Relaxed structures: MgCd4SSe4

In MgCd4SSe4, every Mg atom was replaced by Be or Hg. Each began in the structure of MgCd4SSe4, and the atoms and the lattice relaxed within its symmetry.

MgCd4SSe4 (Imm2), relaxed in r2SCAN:
{"group": "Imm2", "cell": {"a": 4.276, "b": 4.285, "c": 30.069}, "sites": [["Cd", "2a", 0, 0, 0.003], ["Cd", "2a", 0, 0, 0.3991], ["Cd", "2a", 0, 0, 0.6067], ["Cd", "2a", 0, 0, 0.7952], ["Mg", "2a", 0, 0, 0.1958], ["S", "2b", 0, 0.5, 0.6539], ["Se", "2b", 0, 0.5, 0.0549], ["Se", "2b", 0, 0.5, 0.2432], ["Se", "2b", 0, 0.5, 0.4511], ["Se", "2b", 0, 0.5, 0.8472]]}

BeCd4SSe4 (Imm2), relaxed in PBEsol:
{"group": "Imm2", "cell": {"a": 4.057, "b": 4.095, "c": 29.918}, "sites": [["Be", "2a", 0, 0, 0.1964], ["Cd", "2a", 0, 0, 0.0056], ["Cd", "2a", 0, 0, 0.3967], ["Cd", "2a", 0, 0, 0.6145], ["Cd", "2a", 0, 0, 0.7878], ["S", "2b", 0, 0.5, 0.664], ["Se", "2b", 0, 0.5, 0.0596], ["Se", "2b", 0, 0.5, 0.2327], ["Se", "2b", 0, 0.5, 0.4508], ["Se", "2b", 0, 0.5, 0.8419]]}

HgCd4SSe4 (Imm2), relaxed in PBEsol:
{"group": "Imm2", "cell": {"a": 4.277, "b": 4.278, "c": 30.11}, "sites": [["Cd", "2a", 0, 0, 0.2016], ["Cd", "2a", 0, 0, 0.3965], ["Cd", "2a", 0, 0, 0.5998], ["Cd", "2a", 0, 0, 0.998], ["Hg", "2a", 0, 0, 0.8041], ["S", "2b", 0, 0.5, 0.8509], ["Se", "2b", 0, 0.5, 0.0489], ["Se", "2b", 0, 0.5, 0.2523], ["Se", "2b", 0, 0.5, 0.4473], ["Se", "2b", 0, 0.5, 0.6507]]}
